Relaxed structures: WN

In WN, every W atom was replaced by Al or Ta. Each began in the structure of WN, and the atoms and the lattice relaxed within its symmetry.

WN (P63mc), relaxed in PBE+SOC (our DFT code):
{"group": "P6_3mc", "cell": {"a": 2.914, "c": 6.448}, "sites": [["N", "2b", "1/3", "2/3", 0.0321], ["W", "2b", "1/3", "2/3", 0.3429]]}

AlN (P63mc), relaxed in PBE+SOC (our DFT code):
{"group": "P6_3mc", "cell": {"a": 3.13, "c": 5.018}, "sites": [["Al", "2b", "1/3", "2/3", 0.3783], ["N", "2b", "1/3", "2/3", 0.9967]]}

TaN (P63mc), unstable to distortion according to a learned potential, relaxed in PBE (VASP):
{"group": "P6_3mc", "cell": {"a": 3.153, "c": 6.111}, "sites": [["N", "2b", "1/3", "2/3", 0.0255], ["Ta", "2b", "1/3", "2/3", 0.3495]]}

TaN (P63mc), unstable to distortion according to a learned potential, relaxed in PBE+SOC (our DFT code):
{"group": "P6_3mc", "cell": {"a": 3.151, "c": 6.102}, "sites": [["N", "2b", "1/3", "2/3", 0.0255], ["Ta", "2b", "1/3", "2/3", 0.3495]]}

AlN (P63mc), held on the lattice of WN, relaxed in PBE (VASP):
{"group": "P6_3mc", "cell": {"a": 2.918, "c": 6.459}, "sites": [["Al", "2b", "1/3", "2/3", 0.3936], ["N", "2b", "1/3", "2/3", 0.9814]]}

AlN (P63mc), held on the lattice of WN, relaxed in PBE+SOC (our DFT code):
{"group": "P6_3mc", "cell": {"a": 2.914, "c": 6.448}, "sites": [["Al", "2b", "1/3", "2/3", 0.3925], ["N", "2b", "1/3", "2/3", 0.9825]]}

AlN (P63mc), held on the lattice of WN, relaxed in r2SCAN (our DFT code):
{"group": "P6_3mc", "cell": {"a": 2.899, "c": 6.421}, "sites": [["Al", "2b", "1/3", "2/3", 0.3943], ["N", "2b", "1/3", "2/3", 0.9807]]}
